Relaxed structures: ZrNb

Films of ZrNb with (001) faces were cut to different thicknesses. Each has the bulk's composition, and bare surfaces. Indices refer to the conventional cell of the ordered crystal (P21/m). On the cubic axes of the simpler crystal in which Nb and Zr aren't told apart, (001) is of the type {211}. The in-plane lattice was held at the bulk's, and all atoms relaxed.

The (001) surface of ZrNb (P21/m), 5.7 Å film, relaxed in PBEsol (VASP):
4
Lattice="3.0188 0 0 0 4.594 0 0 0 17.1228" pbc="T T F"
Zr 1.056 3.446 6.6
Nb 2.257 1.149 7.965
Nb 0.059 3.446 9.158
Zr 1.26 1.149 10.523

The (001) surface of ZrNb (P21/m), 11.3 Å film, relaxed in PBEsol (VASP):
8
Lattice="3.0188 0 0 0 4.594 0 0 0 22.7784" pbc="T T F"
Zr 1.023 3.446 6.631
Nb 2.25 1.149 7.939
Nb 0.046 3.446 9.177
Zr 1.1 1.149 10.634
Zr 2.375 3.446 12.145
Nb 0.409 1.149 13.601
Nb 1.224 3.446 14.839
Zr 2.452 1.149 16.147

The (001) surface of ZrNb (P21/m), 17.0 Å film, relaxed in PBEsol (VASP):
12
Lattice="3.0188 0 0 0 4.594 0 0 0 28.434" pbc="T T F"
Zr 1.069 3.446 6.64
Nb 2.251 1.149 7.938
Nb 0.049 3.446 9.176
Zr 1.097 1.149 10.626
Zr 2.367 3.446 12.141
Nb 0.42 1.149 13.594
Nb 1.194 3.446 14.84
Zr 2.265 1.149 16.293
Zr 0.516 3.446 17.808
Nb 1.564 1.149 19.258
Nb 2.381 3.446 20.496
Zr 0.545 1.149 21.794

The (001) surface of ZrNb (P21/m), 22.6 Å film, relaxed in PBEsol (VASP):
16
Lattice="3.0188 0 0 0 4.594 0 0 0 34.0896" pbc="T T F"
Zr 1.054 3.446 6.638
Nb 2.244 1.149 7.935
Nb 0.042 3.446 9.177
Zr 1.089 1.149 10.628
Zr 2.367 3.446 12.148
Nb 0.401 1.149 13.594
Nb 1.206 3.446 14.841
Zr 2.257 1.149 16.278
Zr 0.515 3.446 17.812
Nb 1.565 1.149 19.248
Nb 2.371 3.446 20.495
Zr 0.404 1.149 21.942
Zr 1.683 3.446 23.462
Nb 2.73 1.149 24.912
Nb 0.528 3.446 26.155
Zr 1.717 1.149 27.451
